Relaxed structures: CsClF2

One point defect at a time was put into CsClF2: F vacancy; Cl vacancy; Cl interstitial. The perfect cell has 32 atoms. Its lattice was held, and the atoms relaxed.

A neutral F vacancy in CsClF2 (C2/m), 32-atom cell, spin-polarized, relaxed in r2SCAN:
31
Lattice="0 9.8495 0 -8.4505 4.9247 -1.3567 0.8236 -4.9247 11.1209" pbc="T T T"
Cs -8.416 9.849 -1.328
Cs -4.145 2.46 -0.659
Cs -4.145 7.389 -0.659
F -7.102 7.297 -0.169
F -7.102 12.401 -0.169
F -2.955 4.925 0.616
F -2.866 9.849 0.556
Cl -8.222 7.336 1.341
Cl -8.222 12.363 1.341
Cl -3.973 9.849 2.079
Cl -4.027 4.925 2.178
F -5.072 9.849 3.576
F -5.077 4.925 3.703
Cs -8.04 9.849 4.1
F -0.882 2.456 4.19
F -0.882 7.393 4.19
Cs -3.807 2.393 5.028
Cs -3.807 7.457 5.028
F -6.803 2.451 5.387
F -6.803 7.398 5.387
Cs 0.322 0 5.557
F -2.497 4.925 6.19
F -2.547 0 6.306
Cl -7.827 2.469 6.941
Cl -7.827 7.38 6.941
Cl -3.561 4.925 7.72
Cl -4.179 0 7.839
F -4.632 4.925 9.257
Cs -7.604 9.849 9.64
F -0.41 -2.437 9.864
F -0.41 2.437 9.864

A neutral F vacancy in CsClF2 (C2/m), 32-atom cell, spin-polarized, relaxed in PBEsol:
31
Lattice="0 9.6922 0 -8.4536 4.8461 -1.4365 0.9239 -4.8461 11.1524" pbc="T T T"
Cs -8.422 9.692 -1.371
Cs -4.146 2.416 -0.702
Cs -4.146 7.276 -0.702
F -7.087 7.159 -0.243
F -7.087 12.225 -0.243
F -2.857 9.692 0.505
F -2.962 4.846 0.573
Cl -8.196 7.206 1.266
Cl -8.196 12.178 1.266
Cl -3.947 9.692 2.033
Cl -4.016 4.846 2.137
F -5.028 9.692 3.536
F -5.05 4.846 3.668
Cs -7.993 9.692 4.009
F -0.843 2.414 4.196
F -0.843 7.279 4.196
Cs -3.768 2.358 5.007
Cs -3.768 7.334 5.007
F -6.754 2.394 5.334
F -6.754 7.298 5.334
Cs 0.353 0 5.599
F -2.431 4.846 6.173
F -2.506 0 6.253
Cl -7.758 2.43 6.895
Cl -7.758 7.263 6.895
Cl -3.488 4.846 7.701
Cl -4.014 0 7.872
F -4.553 4.846 9.235
Cs -7.516 9.692 9.582
F -0.316 -2.379 9.903
F -0.316 2.379 9.903

A neutral Cl vacancy in CsClF2 (C2/m), 32-atom cell, spin-polarized, relaxed in r2SCAN:
{"group": "C2/m", "cell": {"a": 17.117, "b": 9.849, "c": 12.39, "beta": 118.87}, "sites": [["Cl", "2d", 0, 0.5, 0.5], ["Cl", "4f", 0.25, 0.25, 0.5], ["Cl", "4g", 0, 0.2555, 0], ["Cl", "4i", 0.2486, 0.5, 0.9934], ["Cs", "4i", 0.121, 0, 0.2516], ["Cs", "4i", 0.1284, 0.5, 0.2532], ["Cs", "8j", 0.1185, 0.2424, 0.742], ["F", "4i", 0.0038, 0.5, 0.6531], ["F", "4i", 0.0094, 0, 0.6751], ["F", "4i", 0.2415, 0.5, 0.8401], ["F", "4i", 0.2457, 0, 0.8526], ["F", "8j", 0.0081, 0.2557, 0.1552], ["F", "8j", 0.2453, 0.2483, 0.3465]]}

A neutral Cl vacancy in CsClF2 (C2/m), 32-atom cell, spin-polarized, relaxed in PBEsol:
{"group": "C2/m", "cell": {"a": 17.15, "b": 9.692, "c": 12.292, "beta": 118.13}, "sites": [["Cl", "2d", 0, 0.5, 0.5], ["Cl", "4f", 0.25, 0.25, 0.5], ["Cl", "4g", 0, 0.2591, 0], ["Cl", "4i", 0.249, 0.5, 0.9937], ["Cs", "4i", 0.119, 0, 0.2536], ["Cs", "4i", 0.131, 0.5, 0.256], ["Cs", "8j", 0.1162, 0.2399, 0.7406], ["F", "4i", 0.0018, 0.5, 0.6522], ["F", "4i", 0.0132, 0, 0.6829], ["F", "4i", 0.2421, 0.5, 0.8406], ["F", "4i", 0.2452, 0, 0.8516], ["F", "8j", 0.0101, 0.2594, 0.1567], ["F", "8j", 0.2467, 0.2473, 0.3469]]}

A neutral Cl interstitial in CsClF2 (C2/m), 32-atom cell, spin-polarized, relaxed in r2SCAN:
33
Lattice="0 9.8495 0 -8.4505 4.9247 -1.3567 0.8236 -4.9247 11.1209" pbc="T T T"
F -7.259 12.312 -0.059
Cs -0.161 4.961 0.072
F -7.102 7.387 0.134
Cs -0.161 9.813 0.072
F -3.213 5.062 0.351
F -3.213 9.713 0.351
Cl -7.943 7.387 1.749
Cl -1.793 2.462 1.934
Cl -4.198 5.001 1.938
Cl -4.198 9.774 1.938
Cl 0.21 7.387 2.886
F -5.161 4.924 3.543
F -5.161 9.85 3.543
Cs -7.95 4.811 4.507
F -0.781 7.387 4.473
Cs -7.95 9.963 4.507
F -0.414 2.462 4.686
Cs -3.784 7.387 4.705
Cs -3.698 2.462 4.802
F -6.641 7.387 5.608
F -6.482 2.462 5.725
F -2.519 -0.042 6.081
F -2.519 4.967 6.081
Cl -7.732 2.462 7.126
Cl -7.808 7.387 7.051
Cl -3.717 -0.062 7.522
Cl -3.717 4.987 7.522
F -4.899 -0.07 8.965
F -4.899 4.995 8.965
F -0.534 -2.462 9.841
F -0.545 2.462 9.863
Cs -3.54 2.462 10.065
Cs -3.523 7.387 10.342

A neutral Cl interstitial in CsClF2 (C2/m), 32-atom cell, spin-polarized, relaxed in PBEsol:
33
Lattice="0 9.6922 0 -8.4536 4.8461 -1.4365 0.9239 -4.8461 11.1524" pbc="T T T"
Cs -4.373 12.115 -0.738
F -7.313 12.115 -0.188
F -7.154 7.269 -0.106
Cs -0.218 4.876 0.024
Cs -0.218 9.662 0.024
F -3.24 5.022 0.343
F -3.24 9.516 0.343
Cl -7.92 7.269 1.543
Cl -1.822 2.423 1.953
Cl -4.157 4.928 1.959
Cl -4.157 9.611 1.959
Cl 0.219 7.269 2.864
F -5.058 4.824 3.59
F -5.058 9.714 3.59
Cs -7.877 4.74 4.432
Cs -7.877 9.798 4.432
F -0.71 7.269 4.483
F -0.276 2.423 4.608
Cs -3.624 2.423 4.841
Cs -3.69 7.269 4.751
F -6.554 7.269 5.539
F -6.435 2.423 5.656
F -2.416 -0.029 6.127
F -2.416 4.875 6.127
Cl -7.699 2.423 7.034
Cl -7.739 7.269 6.96
Cl -3.626 -0.067 7.552
Cl -3.626 4.914 7.552
F -4.82 -0.093 8.974
F -4.82 4.939 8.974
F -0.508 -2.423 9.814
F -0.488 2.423 9.828
Cs -3.451 2.423 10.022
